Relaxed structures: ScGe2SbTe5

One point defect at a time was put into ScGe2SbTe5: Ge vacancy (site 1 of 2); Te vacancy (next to 3 Sc); Ge-on-Te antisite (next to 3 Sc). The perfect cell has 36 atoms. Its lattice was held, and the atoms relaxed.

A neutral Ge vacancy (site 1 of 2) in ScGe2SbTe5 (P3m1), 36-atom cell, relaxed in rev-vdW-DF2 (VASP):
{"group": "P3m1", "cell": {"a": 8.429, "c": 17.062}, "sites": [["Ge", "1c", "2/3", "1/3", 0.0935], ["Ge", "3d", 0.0066, 0.5033, 0.889], ["Ge", "3d", 0.1635, 0.3269, 0.097], ["Sb", "1b", "1/3", "2/3", 0.6964], ["Sb", "3d", 0.3339, 0.1669, 0.6714], ["Sc", "1b", "1/3", "2/3", 0.3176], ["Sc", "3d", 0.3358, 0.1679, 0.3192], ["Te", "1a", 0, 0, 0.2191], ["Te", "1a", 0, 0, 0.5714], ["Te", "1b", "1/3", "2/3", 0.0086], ["Te", "1c", "2/3", "1/3", 0.4118], ["Te", "1c", "2/3", "1/3", 0.8016], ["Te", "3d", 0.0106, 0.5053, 0.578], ["Te", "3d", 0.1621, 0.3242, 0.8045], ["Te", "3d", 0.1672, 0.3343, 0.411], ["Te", "3d", 0.3313, 0.1656, 0.0054], ["Te", "3d", 0.5001, 0.0003, 0.2189]]}

A neutral Te vacancy (next to 3 Sc) in ScGe2SbTe5 (P3m1), 36-atom cell, spin-polarized, relaxed in rev-vdW-DF2 (VASP):
{"group": "P3m1", "cell": {"a": 8.429, "c": 17.062}, "sites": [["Ge", "1a", 0, 0, 0.1031], ["Ge", "1b", "1/3", "2/3", 0.892], ["Ge", "3d", 0.3325, 0.1662, 0.8933], ["Ge", "3d", 0.5022, 0.0045, 0.0973], ["Sb", "1c", "2/3", "1/3", 0.6672], ["Sb", "3d", 0.1666, 0.3331, 0.6728], ["Sc", "1c", "2/3", "1/3", 0.3207], ["Sc", "3d", 0.176, 0.352, 0.3178], ["Te", "1a", 0, 0, 0.8033], ["Te", "1b", "1/3", "2/3", 0.2153], ["Te", "1b", "1/3", "2/3", 0.575], ["Te", "1c", "2/3", "1/3", 0.0059], ["Te", "3d", 0.0004, 0.5002, 0.4145], ["Te", "3d", 0.1666, 0.3332, 0.0093], ["Te", "3d", 0.3188, 0.1594, 0.5711], ["Te", "3d", 0.3253, 0.1626, 0.2242], ["Te", "3d", 0.5013, 0.0027, 0.8027]]}

A neutral Ge-on-Te antisite (next to 3 Sc) in ScGe2SbTe5 (P3m1), 36-atom cell, relaxed in rev-vdW-DF2 (VASP):
{"group": "P3m1", "cell": {"a": 8.429, "c": 17.062}, "sites": [["Ge", "1a", 0, 0, 0.1012], ["Ge", "1a", 0, 0, 0.4134], ["Ge", "1b", "1/3", "2/3", 0.8876], ["Ge", "3d", 0.0034, 0.5017, 0.1041], ["Ge", "3d", 0.3356, 0.1678, 0.8942], ["Sb", "1c", "2/3", "1/3", 0.661], ["Sb", "3d", 0.1636, 0.3273, 0.6676], ["Sc", "1c", "2/3", "1/3", 0.3214], ["Sc", "3d", 0.1636, 0.3272, 0.3251], ["Te", "1a", 0, 0, 0.8036], ["Te", "1b", "1/3", "2/3", 0.2256], ["Te", "1b", "1/3", "2/3", 0.5723], ["Te", "1c", "2/3", "1/3", 0.0113], ["Te", "3d", 0.1676, 0.3352, 0.0103], ["Te", "3d", 0.3198, 0.1599, 0.5613], ["Te", "3d", 0.3294, 0.1647, 0.2226], ["Te", "3d", 0.5013, 0.0027, 0.415], ["Te", "3d", 0.5018, 0.0035, 0.8007]]}
